Computed properties of Nb6B3C (Amm2)

Nb6B3C was built from Nb3B2 (P4/mbm) by replacing 25% of the B by C in an ordered pattern.

How was it computed?
r2SCAN: meta-GGA DFT (our DFT code), gave the structure
PBEsol: plane-wave DFT (our DFT code), relaxed for itself
PET-OMAD-S: machine-learned potential, relaxed for itself

Computing times, on virtual CPUs of a shared Intel Xeon (Granite Rapids) server
Method | k-points | One run
r2SCAN (our DFT code) | 5×5×10 | 1.9 min on 1 CPU
r2SCAN (VASP) | 5×5×10 | not given
PBEsol (our DFT code) | 5×5×10 | 1.8 min on 1 CPU
PET-OMAD-S | n/a | under 1 s on 1 CPU
One run is the wall time to compute the 10-atom cell from scratch, at fixed geometry with those k-points, plus any analysis of its bands, orbitals and charges, which differs between methods.

The formation energy's elemental references include diamond-cubic C. The density of states is a broadened average over interpolated bands, and can be 20% or more from the value at the Fermi level itself.

Where are the atoms?
The crystal is orthorhombic, Amm2 (No. 38), with a = 3.291 Å, b = 8.695 Å, c = 8.706 Å. Its sites are C 2a (0, 0, 0.102); B 4d (0, 0.106, 0.500), 2a (0, 0, 0.898); Nb 4d (0, 0.249, 1/4), 2b (1/2, 0, 0.320), 4e (1/2, 0.177, 0.001), 2b (1/2, 0, 0.678).

What does the calculation predict?
Method | Formation energy (eV/atom) | Volume per atom (Å³) | Bulk modulus (GPa) | Density of states within 0.4 eV of E_F (states/eV per atom)
r2SCAN | −0.621 | 12.46 | n/a | 0.26
PBEsol | −0.609 | 12.19 | n/a | 0.28
PET-OMAD-S | −0.611 | 12.20 | 230 | n/a

It has no band gap in r2SCAN, and the states at the Fermi level are mainly Nb d.

What is known of its stability?
At 0 K, PET-OMAD-S finds no imaginary vibration in a supercell of 20 atoms. Its r2SCAN energy of mixing from Nb3B2 and Nb3C2 in the P4/mbm structure is −13 meV/atom.